Relaxed structures: NaSbO3

A uniaxial stress strained NaSbO3 along [010]. Positive strain is tensile. The atoms and the rest of the lattice relaxed, so that the only stress is the imposed one.

NaSbO3 (Cmcm), unstable to distortion according to a learned potential, relaxed in PBEsol (VASP):
{"group": "Cmcm", "cell": {"a": 7.675, "b": 7.759, "c": 7.787}, "sites": [["Na", "4c", 0, 0.0155, 0.25], ["Na", "4c", 0, 0.497, 0.75], ["O", "8e", 0.1927, 0.5, 0], ["O", "8f", 0, 0.198, 0.5477], ["O", "8g", 0.1978, 0.242, 0.25], ["Sb", "8d", 0.25, 0.25, 0]]}

NaSbO3 (Cmcm), -2% uniaxial strain along [010], relaxed in r2SCAN (VASP):
{"group": "Cmcm", "cell": {"a": 7.643, "b": 7.563, "c": 7.794}, "sites": [["Na", "4c", 0, 0.0162, 0.25], ["Na", "4c", 0, 0.496, 0.75], ["O", "8e", 0.1879, 0.5, 0], ["O", "8f", 0, 0.1938, 0.542], ["O", "8g", 0.2047, 0.2417, 0.25], ["Sb", "8d", 0.25, 0.25, 0]]}

NaSbO3 (Cmcm), -2% uniaxial strain along [010], relaxed in PBEsol (VASP):
{"group": "Cmcm", "cell": {"a": 7.686, "b": 7.604, "c": 7.835}, "sites": [["Na", "4c", 0, 0.0166, 0.25], ["Na", "4c", 0, 0.4957, 0.75], ["O", "8e", 0.1859, 0.5, 0], ["O", "8f", 0, 0.193, 0.5433], ["O", "8g", 0.2027, 0.2415, 0.25], ["Sb", "8d", 0.25, 0.25, 0]]}

NaSbO3 (Cmcm), -1% uniaxial strain along [010], relaxed in r2SCAN (VASP):
{"group": "Cmcm", "cell": {"a": 7.638, "b": 7.64, "c": 7.769}, "sites": [["Na", "4c", 0, 0.0155, 0.25], ["Na", "4c", 0, 0.4959, 0.75], ["O", "8e", 0.1913, 0.5, 0], ["O", "8f", 0, 0.1964, 0.5444], ["O", "8g", 0.2021, 0.2419, 0.25], ["Sb", "8d", 0.25, 0.25, 0]]}

NaSbO3 (Cmcm), -1% uniaxial strain along [010], relaxed in PBEsol (VASP):
{"group": "Cmcm", "cell": {"a": 7.681, "b": 7.681, "c": 7.811}, "sites": [["Na", "4c", 0, 0.0161, 0.25], ["Na", "4c", 0, 0.4964, 0.75], ["O", "8e", 0.1893, 0.5, 0], ["O", "8f", 0, 0.1954, 0.5455], ["O", "8g", 0.2002, 0.2417, 0.25], ["Sb", "8d", 0.25, 0.25, 0]]}

NaSbO3 (Cmcm), +1% uniaxial strain along [010], relaxed in r2SCAN (VASP):
{"group": "Cmcm", "cell": {"a": 7.627, "b": 7.794, "c": 7.719}, "sites": [["Na", "4c", 0, 0.0143, 0.25], ["Na", "4c", 0, 0.4993, 0.75], ["O", "8e", 0.1983, 0.5, 0], ["O", "8f", 0, 0.2022, 0.5491], ["O", "8g", 0.197, 0.2425, 0.25], ["Sb", "8d", 0.25, 0.25, 0]]}

NaSbO3 (Cmcm), +1% uniaxial strain along [010], relaxed in PBEsol (VASP):
{"group": "Cmcm", "cell": {"a": 7.669, "b": 7.837, "c": 7.761}, "sites": [["Na", "4c", 0, 0.0147, 0.25], ["Na", "4c", 0, 0.497, 0.75], ["O", "8e", 0.1964, 0.5, 0], ["O", "8f", 0, 0.2011, 0.5504], ["O", "8g", 0.1951, 0.2422, 0.25], ["Sb", "8d", 0.25, 0.25, 0]]}

NaSbO3 (Cmcm), +2% uniaxial strain along [010], relaxed in r2SCAN (VASP):
{"group": "Cmcm", "cell": {"a": 7.62, "b": 7.871, "c": 7.694}, "sites": [["Na", "4c", 0, 0.0142, 0.25], ["Na", "4c", 0, 0.4981, 0.75], ["O", "8e", 0.2019, 0.5, 0], ["O", "8f", 0, 0.2054, 0.5521], ["O", "8g", 0.1943, 0.2428, 0.25], ["Sb", "8d", 0.25, 0.25, 0]]}

NaSbO3 (Cmcm), +2% uniaxial strain along [010], relaxed in PBEsol (VASP):
{"group": "Cmcm", "cell": {"a": 7.663, "b": 7.914, "c": 7.737}, "sites": [["Na", "4c", 0, 0.0137, 0.25], ["Na", "4c", 0, 0.4973, 0.75], ["O", "8e", 0.2, 0.5, 0], ["O", "8f", 0, 0.2042, 0.5528], ["O", "8g", 0.1929, 0.2424, 0.25], ["Sb", "8d", 0.25, 0.25, 0]]}

NaSbO3 (Cmcm), +2% uniaxial strain along [010], other dimensions held, relaxed in r2SCAN (VASP):
{"group": "Cmcm", "cell": {"a": 7.631, "b": 7.871, "c": 7.743}, "sites": [["Na", "4c", 0, 0.0141, 0.25], ["Na", "4c", 0, 0.4983, 0.75], ["O", "8e", 0.2009, 0.5, 0], ["O", "8f", 0, 0.2042, 0.55], ["O", "8g", 0.1966, 0.2427, 0.25], ["Sb", "8d", 0.25, 0.25, 0]]}

NaSbO3 (Cmcm), +2% uniaxial strain along [010], other dimensions held, relaxed in PBEsol (VASP):
{"group": "Cmcm", "cell": {"a": 7.675, "b": 7.914, "c": 7.787}, "sites": [["Na", "4c", 0, 0.0138, 0.25], ["Na", "4c", 0, 0.4977, 0.75], ["O", "8e", 0.1991, 0.5, 0], ["O", "8f", 0, 0.2031, 0.551], ["O", "8g", 0.1949, 0.2424, 0.25], ["Sb", "8d", 0.25, 0.25, 0]]}
